Relaxed structures: SrPd2Ge2

Films of SrPd2Ge2 with (100) faces were cut to different thicknesses. Each has the bulk's composition, and bare surfaces. Indices refer to the conventional cell of the ordered crystal (I4/mmm). The in-plane lattice was held at the bulk's, and all atoms relaxed.

The (100) surface of SrPd2Ge2 (I4/mmm), 4.4 Å film, relaxed in r2SCAN (VASP):
10
Lattice="10.3117 0 0 0 4.3979 0 0 0 15.18" pbc="T T F"
Ge 1.316 2.199 6.354
Ge 8.996 2.199 6.354
Sr 5.156 2.199 6.55
Pd 2.369 0 6.77
Pd 7.943 0 6.77
Pd 2.787 2.199 8.41
Pd 7.524 2.199 8.41
Sr 0 0 8.63
Ge 3.84 0 8.826
Ge 6.472 0 8.826

The (100) surface of SrPd2Ge2 (I4/mmm), 4.4 Å film, relaxed in PBEsol (Quantum ESPRESSO):
10
Lattice="10.2237 0 0 0 4.3619 0 0 0 15.18" pbc="T T F"
Ge 1.31 2.181 6.339
Ge 8.913 2.181 6.339
Sr 5.112 2.181 6.582
Pd 2.362 0 6.766
Pd 7.862 0 6.766
Pd 2.75 2.181 8.414
Pd 7.473 2.181 8.414
Sr 0 0 8.598
Ge 3.802 0 8.841
Ge 6.422 0 8.841

The (100) surface of SrPd2Ge2 (I4/mmm), 6.5 Å film, relaxed in r2SCAN (VASP):
15
Lattice="10.3117 0 0 0 4.3979 0 0 0 17.3601" pbc="T T F"
Ge 1.388 2.199 6.431
Sr 5.156 2.199 6.439
Ge 8.924 2.199 6.431
Pd 2.445 0 6.75
Pd 7.866 0 6.75
Sr 0 0 8.68
Ge 3.909 0 8.68
Ge 6.402 0 8.68
Pd 2.623 2.199 8.68
Pd 7.689 2.199 8.68
Pd 2.445 0 10.61
Pd 7.866 0 10.61
Ge 1.388 2.199 10.93
Sr 5.156 2.199 10.921
Ge 8.924 2.199 10.93

The (100) surface of SrPd2Ge2 (I4/mmm), 6.5 Å film, relaxed in PBEsol (Quantum ESPRESSO):
15
Lattice="10.2237 0 0 0 4.3619 0 0 0 17.3601" pbc="T T F"
Ge 1.355 2.181 6.433
Ge 8.868 2.181 6.433
Sr 5.112 2.181 6.475
Pd 2.419 0 6.756
Pd 7.804 0 6.756
Sr 0 0 8.68
Ge 3.874 0 8.68
Ge 6.349 0 8.68
Pd 2.59 2.181 8.68
Pd 7.634 2.181 8.68
Pd 2.419 0 10.604
Pd 7.804 0 10.604
Ge 1.355 2.181 10.927
Sr 5.112 2.181 10.885
Ge 8.868 2.181 10.927
